Crystal record: CsAlTe2 (C2)

This crystal was built from CsGaSe2 (C2) by replacing Se by Te, then replacing Ga by Al.

How was it computed?
The geometry is from PBEsol (our DFT code, 420 eV cutoff) under symmetry constraints. Single-point runs followed with the hybrid HSE06 (VASP) and the hybrid B3PW91 (VASP).

Computing times, on virtual CPUs of a shared AMD EPYC server
Method | k-points | One run
PBEsol (our DFT code) | 4×4×4 | 53 s on 1 CPU
r2SCAN (our DFT code) | 4×4×4 | 61 s on 1 CPU
B3PW91 (VASP) | 2×2×2 | not given
HSE06 (VASP) | 2×2×2 | not given
One run is the wall time to compute the 8-atom cell from scratch, at fixed geometry with those k-points, plus any analysis of its bands, orbitals and charges, which differs between methods.

The B3PW91 k-mesh misses a band edge, which was reached by a step of 0.15 eV along the PBEsol bands. Spin-orbit coupling is left out of the properties listed below, though the crystal holds Te. B3PW91 is Becke's global hybrid of three parameters, with PW91 correlation.

Where are the atoms?
{"space_group": "C2 (No. 5)", "abc_angstrom": [13.701, 8.049, 6.677], "angles": [90, 96.87, 90], "sites": [["Al", "2a", 0, 0.6172, 0], ["Al", "2b", 0, 0.6147, 0.5], ["Te", "4c", 0.3966, 0.2991, 0.2256], ["Te", "4c", 0.1129, 0.4544, 0.2771], ["Cs", "4c", 0.1744, 0.9885, 0.2845]]}

Cs has 7 Te at 3.75 to 4.38 Å; Al has 4 Te at 2.61 to 2.64 Å.

What does the calculation predict?
Property | Method and value
Band gap (eV) | PBEsol gives 2.17, HSE06 gives 2.97, B3PW91 gives 3.42
Formation energy (eV/atom) | PBEsol gives −0.781
Volume per atom (Å³) | PBEsol gives 45.69
Bulk modulus (GPa) | PBEsol gives 9
Harmonic-mean electron mass (m_e) | PBEsol gives 0.833

In PBEsol the gap is indirect; the valence edge is mainly Te p; the conduction edge is mainly Al s and Te p.

What is known of its stability?
At 0 K, PBEsol finds a vibration that is very soft or unstable. r2SCAN in our DFT code and the machine-learned potential PET-OMAD-S relax the crystal into a higher symmetry, or very nearly so.